Crystal record: Sr2FeAuP2 (P-6m2)

This crystal was built from Sr2CoCuP2 (P-6m2) by replacing Cu by Au, then replacing Co by Fe.

Our DFT code relaxed the cell in PBEsol, with our DFT code's soft PAW datasets, plane waves to 420 eV, Gaussian smearing of 0.1 eV. That geometry also served for MGGAC (VASP). A copy was also relaxed with the hybrid HSE06 (our DFT code) and the machine-learned potential PET-OMat-S.

Computing times, on virtual CPUs of a shared AMD EPYC server
Method | k-points | One run
PBEsol (our DFT code) | 10×10×4 | 59 s on 1 CPU
MGGAC (VASP) | 10×10×4 | not given
r2SCAN (VASP) | 10×10×4 | not given
HISS (our DFT code) | 8×8×3 | 76 s on 6 CPUs
HSE06 (our DFT code) | 8×8×3 | 2.4 min on 6 CPUs
PET-OMat-S | n/a | under 1 s on 1 CPU
PBEsol+DMFT (w2dynamics) | 12×12×6 | not given
One run is the wall time to compute the 6-atom cell from scratch, at fixed geometry with those k-points, plus any analysis of its bands, orbitals and charges, which differs between methods. DMFT's k-points and times are for primitive cells, which can have fewer atoms, and one run covers its bands and all the iterations of its loop.

The formation energy's elemental references include orthorhombic P. HSE06 tends to make a metal's bands too wide and its moments too large, so a GGA is often nearer to measurement. MGGAC is a meta-GGA whose exchange comes from a model hole and depends on the kinetic energy density alone. The density of states is a broadened average over interpolated bands, and can be 20% or more from the value at the Fermi level itself. Bulk Sr2FeAuP2 was computed with parallel spins. At its relaxed geometry under PBEsol, the lower of two antiparallel starts ends about 40 meV per magnetic atom lower, so the moment, gap and stability given are not the ground state's. A review of the runs doubts the band gap and density of states from HISS (our DFT code) and HSE06 (our DFT code), as the run may have ended in a false, metastable or unconverged electronic or spin state.

Property | PBEsol | HSE06 | PET-OMat-S | MGGAC
Formation energy (eV/atom) | −0.691 | n/a | −0.668 | n/a
Spin moment per atom (μB) | 0.40 | 0.56 | n/a | 0.51
Volume per atom (Å³) | 21.45 | n/a | 22.64 | n/a
Bulk modulus (GPa) | 70 | n/a | 51 | n/a
Density of states at E_F (states/eV per atom) | 0.81 | 0.27 | n/a | 0.62
Shear modulus (GPa) | 36 | n/a | 33 | n/a

It has no band gap in PBEsol, and the states at the Fermi level are mainly Fe d. It has none in HISS or HSE06 either. Dynamical mean-field theory (PBEsol+DMFT in w2dynamics; U = 6.6 eV and J = 0.82 eV on Fe d; a static U of 2 eV on P p) describes the paramagnet at 600 K. Such results depend on U and J, and some true Mott insulators stay metals. The paramagnet is a metal whose carriers scatter strongly off the large moments of Fe, so no mass enhancement is given. It has unscreened d moments of up to 2.5 μB.

At 0 K, PBEsol finds no imaginary vibration at the zone centre, though the hybrid HISS in our DFT code finds it unstable in this magnetic order.

Hexagonal, P-6m2 (No. 187), with a = 4.115 Å, c = 8.778 Å
P 1d (1/3, 2/3, 1/2), 1e (2/3, 1/3, 0)
Fe 1c (1/3, 2/3, 0)
Au 1f (2/3, 1/3, 1/2)
Sr 2g (0, 0, 0.244)